Monoclinic In6P5As from first principles

The starting structure is that of InP (F-43m), with 1/6 of the P replaced by As in one ordered arrangement.

PBEsol: plane-wave DFT (VASP), gave the structure
HSE06: hybrid DFT (VASP), at the PBEsol geometry
PET-OMAD-S: machine-learned potential, relaxed for itself

Computing times, on virtual CPUs of a shared server
Method | k-points | One run
PBEsol (VASP) | 3×6×2 | 3.5 min on 2 CPUs
HSE06 (VASP) | 2×3×1 | 3.6 min on 4 CPUs
PET-OMAD-S | n/a | under 1 s on 1 CPU
One run is the wall time to compute the 12-atom cell from scratch, at fixed geometry with those k-points, plus any analysis of its bands, orbitals and charges, which differs between methods.

The formation energy's elemental references include orthorhombic P.

The crystal is monoclinic (Pm). Its primitive cell in fractional coordinates:
a, b, c = 7.239, 4.184, 10.237 Å; α, β, γ = 90°, 89.96°, 90°
P 0.9997 0 0.2499
P 0.3321 0 0.5866
P 0.6684 0 0.9137
P 0.8346 0.5 0.5835
P 0.1648 0.5 0.9172
As 0.5005 0.5 0.2491
In 0.9999 0 0.0005
In 0.3271 0 0.3379
In 0.6676 0 0.6647
In 0.5 0.5 0.9932
In 0.8397 0.5 0.3352
In 0.1656 0.5 0.6686

Property | Method and value
Band gap (eV) | PBEsol gives 0.36, HSE06 gives 1.30
Formation energy (eV/atom) | PBEsol gives −0.197, PET-OMAD-S gives −0.200
Volume per atom (Å³) | PBEsol gives 25.84, PET-OMAD-S gives 25.86
Bulk modulus (GPa) | PET-OMAD-S gives 63
Harmonic-mean electron mass (m_e) | PBEsol gives 0.032
Harmonic-mean hole mass (m_e) | PBEsol gives 0.08

In PBEsol the gap is direct; the valence edge is mainly P p and As p; the conduction edge is mainly In s and P s.

At 0 K, PET-OMAD-S finds no imaginary vibration in a supercell of 24 atoms.